Computed properties of Tl4C2TeSe (R3m)

This crystal was modelled from In2CTe (R3m; itself made from InAs by substitution) by making a 2 + 2 superlattice of Te and Se (0001) planes, then replacing In by Tl.

Method
We optimised the atoms and lattice with plane-wave PBEsol in our DFT code, keeping the symmetry. For comparison we relaxed it with the machine-learned potential PET-OMAD-S, r2SCAN+D3(BJ) (our DFT code) and PBE+D3(BJ) (VASP).

Computing times, on virtual CPUs of a shared Intel Xeon (Granite Rapids) server
Method | k-points | One run
PBEsol (our DFT code) | 4×4×4 | 2.7 min on 1 CPU
PBE+D3(BJ) (VASP) | 4×4×4 | not given
r2SCAN+D3(BJ) (our DFT code) | 4×4×4 | 94 s on 1 CPU
HSE06 (our DFT code) | 2×2×2 | 5.8 min on 2 CPUs
PET-OMAD-S | n/a | 1.5 s on 1 CPU
One run is the wall time to compute the 16-atom cell from scratch, at fixed geometry with those k-points, plus any analysis of its bands, orbitals and charges, which differs between methods.

The formation energy's elemental references include diamond-cubic C.

Structure
The crystal is trigonal (R3m). Its primitive cell in extended XYZ format, in Å:
16
Lattice="2.0179 -3.4952 0 -4.0359 0 0 2.0179 -1.1651 -28.7584" pbc="T T T"
C -2.018 -1.165 -28.455
C -2.018 -1.165 -7.11
C 0 -2.33 -14.529
C 2.018 -3.495 -21.499
Tl 0 -2.33 -28.099
Tl 0 -2.33 -6.776
Tl 2.018 -3.495 -14.198
Tl -2.018 -1.165 -21.147
Tl 2.018 -3.495 -23.742
Tl 2.018 -3.495 -1.929
Tl -2.018 -1.165 -9.35
Tl 0 -2.33 -16.778
Se 0 -2.33 -25.17
Se -2.018 -1.165 -18.201
Te 0 -2.33 -3.619
Te 2.018 -3.495 -11.033

Properties
Method | Formation energy (eV/atom) | Volume per atom (Å³)
PBEsol | 0.862 | 25.35
PET-OMAD-S | 0.833 | 24.96
r2SCAN+D3(BJ) | 0.792 | 25.66
PBE+D3(BJ) | 0.862 | 25.93

It has no band gap in PBEsol.

Stability
At 0 K, PET-OMAD-S finds a vibration that is very soft or unstable. In PBEsol it is unstable against its elements.